Relaxed structures: NbW2Mo2Si10

Biaxial strain was applied to NbW2Mo2Si10 in the (100) plane. Positive strain is tensile. Indices refer to the conventional cell of the ordered crystal (Fmmm). The atoms and the rest of the lattice relaxed, so that the only stress is the imposed one.

NbW2Mo2Si10 (Fmmm), -0.8% biaxial strain in the (100) plane, relaxed in PBEsol (VASP):
{"group": "Fmmm", "cell": {"a": 4.552, "b": 7.824, "c": 22.501}, "sites": [["Mo", "8i", 0, 0, 0.2006], ["Nb", "4a", 0, 0, 0], ["Si", "8h", 0, 0.1665, 0.5], ["Si", "16m", 0, 0.1658, 0.2997], ["Si", "16m", 0, 0.1661, 0.1007], ["W", "8i", 0, 0, 0.3988]]}

NbW2Mo2Si10 (Fmmm), +0.8% biaxial strain in the (100) plane, relaxed in PBEsol (VASP):
{"group": "Fmmm", "cell": {"a": 4.528, "b": 7.95, "c": 22.864}, "sites": [["Mo", "8i", 0, 0, 0.2007], ["Nb", "4a", 0, 0, 0], ["Si", "8h", 0, 0.1663, 0.5], ["Si", "16m", 0, 0.1652, 0.2998], ["Si", "16m", 0, 0.1656, 0.1007], ["W", "8i", 0, 0, 0.3987]]}

NbW2Mo2Si10 (Fmmm), +1.6% biaxial strain in the (100) plane, relaxed in PBEsol (VASP):
{"group": "Fmmm", "cell": {"a": 4.516, "b": 8.013, "c": 23.046}, "sites": [["Mo", "8i", 0, 0, 0.2007], ["Nb", "4a", 0, 0, 0], ["Si", "8h", 0, 0.1663, 0.5], ["Si", "16m", 0, 0.1649, 0.2998], ["Si", "16m", 0, 0.1653, 0.1007], ["W", "8i", 0, 0, 0.3986]]}

NbW2Mo2Si10 (Fmmm), +1.6% biaxial strain in the (100) plane, other dimensions held, relaxed in PBEsol (VASP):
{"group": "Fmmm", "cell": {"a": 4.54, "b": 8.013, "c": 23.046}, "sites": [["Mo", "8i", 0, 0, 0.2007], ["Nb", "4a", 0, 0, 0], ["Si", "8h", 0, 0.1661, 0.5], ["Si", "16m", 0, 0.1648, 0.2998], ["Si", "16m", 0, 0.1652, 0.1007], ["W", "8i", 0, 0, 0.3986]]}
